Relaxed structures: TaIr2Cu

In TaIr2Cu, one Ta atom in 8 was replaced by Mo or Hf. All runs used one cell of 32 atoms, in which the atoms and the lattice relaxed.

TaIr2Cu (P4/mmm), relaxed in HSE06:
{"group": "P4/mmm", "cell": {"a": 4.015, "c": 3.546}, "sites": [["Cu", "1c", 0.5, 0.5, 0], ["Ir", "2e", 0, 0.5, 0.5], ["Ta", "1a", 0, 0, 0]]}

TaIr2Cu (P4/mmm), relaxed in HSE12s:
{"group": "P4/mmm", "cell": {"a": 4.018, "c": 3.523}, "sites": [["Cu", "1c", 0.5, 0.5, 0], ["Ir", "2e", 0, 0.5, 0.5], ["Ta", "1a", 0, 0, 0]]}

Mo substituting for Ta in TaIr2Cu (P4/mmm), 1 in 8, relaxed in r2SCAN:
{"group": "I4/mmm", "cell": {"a": 7.973, "c": 14.4}, "sites": [["Cu", "8f", 0.25, 0.25, 0.25], ["Cu", "8h", 0.2483, 0.2483, 0], ["Ir", "16n", 0, 0.2487, 0.1242], ["Ir", "16n", 0, 0.2501, 0.3752], ["Mo", "2a", 0, 0, 0], ["Ta", "2b", 0, 0, 0.5], ["Ta", "4c", 0, 0.5, 0], ["Ta", "4d", 0, 0.5, 0.25], ["Ta", "4e", 0, 0, 0.2507]]}

Mo substituting for Ta in TaIr2Cu (P4/mmm), 1 in 8, relaxed in PBEsol:
{"group": "I4/mmm", "cell": {"a": 7.91, "c": 14.451}, "sites": [["Cu", "8f", 0.25, 0.25, 0.25], ["Cu", "8h", 0.2482, 0.2482, 0], ["Ir", "16n", 0, 0.2485, 0.1242], ["Ir", "16n", 0, 0.2503, 0.3751], ["Mo", "2a", 0, 0, 0], ["Ta", "2b", 0, 0, 0.5], ["Ta", "4c", 0, 0.5, 0], ["Ta", "4d", 0, 0.5, 0.25], ["Ta", "4e", 0, 0, 0.2506]]}

Mo substituting for Ta in TaIr2Cu (P4/mmm), 1 in 8, relaxed in HSE06:
{"group": "I4/mmm", "cell": {"a": 8.009, "c": 14.208}, "sites": [["Cu", "8f", 0.25, 0.25, 0.25], ["Cu", "8h", 0.2488, 0.2488, 0], ["Ir", "16n", 0, 0.2484, 0.1238], ["Ir", "16n", 0, 0.2501, 0.3751], ["Mo", "2a", 0, 0, 0], ["Ta", "2b", 0, 0, 0.5], ["Ta", "4c", 0, 0.5, 0], ["Ta", "4d", 0, 0.5, 0.25], ["Ta", "4e", 0, 0, 0.2508]]}

Hf substituting for Ta in TaIr2Cu (P4/mmm), 1 in 8, relaxed in r2SCAN:
{"group": "I4/mmm", "cell": {"a": 8.003, "c": 14.396}, "sites": [["Cu", "8f", 0.25, 0.25, 0.25], ["Cu", "8h", 0.2495, 0.2495, 0.5], ["Hf", "2a", 0, 0, 0], ["Ir", "16n", 0, 0.2491, 0.3756], ["Ir", "16n", 0, 0.253, 0.1274], ["Ta", "2b", 0, 0, 0.5], ["Ta", "4c", 0, 0.5, 0], ["Ta", "4d", 0, 0.5, 0.25], ["Ta", "4e", 0, 0, 0.2492]]}

Hf substituting for Ta in TaIr2Cu (P4/mmm), 1 in 8, relaxed in PBEsol:
{"group": "I4/mmm", "cell": {"a": 7.945, "c": 14.429}, "sites": [["Cu", "8f", 0.25, 0.25, 0.25], ["Cu", "8h", 0.2493, 0.2493, 0.5], ["Hf", "2a", 0, 0, 0], ["Ir", "16n", 0, 0.2491, 0.3755], ["Ir", "16n", 0, 0.2528, 0.1272], ["Ta", "2b", 0, 0, 0.5], ["Ta", "4c", 0, 0.5, 0], ["Ta", "4d", 0, 0.5, 0.25], ["Ta", "4e", 0, 0, 0.2491]]}

Hf substituting for Ta in TaIr2Cu (P4/mmm), 1 in 8, relaxed in HSE06:
{"group": "I4/mmm", "cell": {"a": 8.026, "c": 14.265}, "sites": [["Cu", "8f", 0.25, 0.25, 0.25], ["Cu", "8h", 0.2499, 0.2499, 0.5], ["Hf", "2a", 0, 0, 0], ["Ir", "16n", 0, 0.2491, 0.3756], ["Ir", "16n", 0, 0.2532, 0.1276], ["Ta", "2b", 0, 0, 0.5], ["Ta", "4c", 0, 0.5, 0], ["Ta", "4d", 0, 0.5, 0.25], ["Ta", "4e", 0, 0, 0.2492]]}

Hf substituting for Ta in TaIr2Cu (P4/mmm), 1 in 8, relaxed in HSE12s:
{"group": "I4/mmm", "cell": {"a": 8.031, "c": 14.179}, "sites": [["Cu", "8f", 0.25, 0.25, 0.25], ["Cu", "8h", 0.2499, 0.2499, 0], ["Hf", "2a", 0, 0, 0], ["Ir", "16n", 0, 0.2491, 0.3757], ["Ir", "16n", 0, 0.2533, 0.1277], ["Ta", "2b", 0, 0, 0.5], ["Ta", "4c", 0, 0.5, 0], ["Ta", "4d", 0, 0.5, 0.25], ["Ta", "4e", 0, 0, 0.2493]]}
